Computed properties of SnCd2HgS4 (I-4)

SnCd2HgS4 was built from SnHg3S4 (I-42m) by rearranging the Sn and Hg atoms into a pattern of space group I-4, then replacing 66.7% of the Hg by Cd in an ordered pattern.

We optimised the atoms and lattice with plane-wave HSE06 in VASP, keeping the symmetry. For comparison we relaxed it with r2SCAN (VASP), the machine-learned potential PET-OMAD-S and PBEsol (GPAW).

Computing times, on virtual CPUs of a shared Intel Xeon server
Method | k-points | One run
HSE06 (VASP) | 3×3×3 | not given
PBEsol (GPAW) | 6×6×6 | 2.9 min on 4 CPUs
r2SCAN (VASP) | 6×6×6 | not given
HSEsol (VASP) | 3×3×3 | not given
PET-OMAD-S | n/a | under 1 s on 1 CPU
One run is the wall time to compute the 8-atom cell from scratch, at fixed geometry with those k-points, plus any analysis of its bands, orbitals and charges, which differs between methods. Semilocal runs correct the energies, forces and stresses of HSE06 (VASP) and HSEsol (VASP) for a coarse k-mesh, and a single run's time leaves them out.

Spin-orbit coupling is left out of the properties listed below, though the crystal holds Hg. The formation energy's elemental references include the S8 molecule. The HSE06 k-mesh is coarse, which can put its gap about 0.05 eV off.

The crystal is tetragonal, I-4 (No. 82), with a = 6.063 Å, c = 12.031 Å. Its sites are S 8g (0.235, 0.267, 0.3817); Hg 2b (0, 0, 1/2); Cd 2a (0, 0, 0), 2c (0, 1/2, 1/4); Sn 2d (1/2, 0, 1/4). Cd has 4 S at 2.56 to 2.57 Å; Sn has 4 S at 2.78 Å; Hg has 4 S at 2.59 Å.

At 0 K, PET-OMAD-S finds it unstable against strain.

Band gap (eV): HSE06 gives 1.57, r2SCAN gives 1.03, PBEsol gives 0.79
Formation energy (eV/atom): HSE06 gives −0.419, r2SCAN gives −0.453, PET-OMAD-S gives −0.379, PBEsol gives −0.392
Volume per atom (Å³): HSE06 gives 27.64, r2SCAN gives 27.57, PET-OMAD-S gives 26.81, PBEsol gives 26.74
Harmonic-mean electron mass (m_e): r2SCAN gives 0.388
Harmonic-mean hole mass (m_e): r2SCAN gives 0.91

In HSE06 the gap is indirect.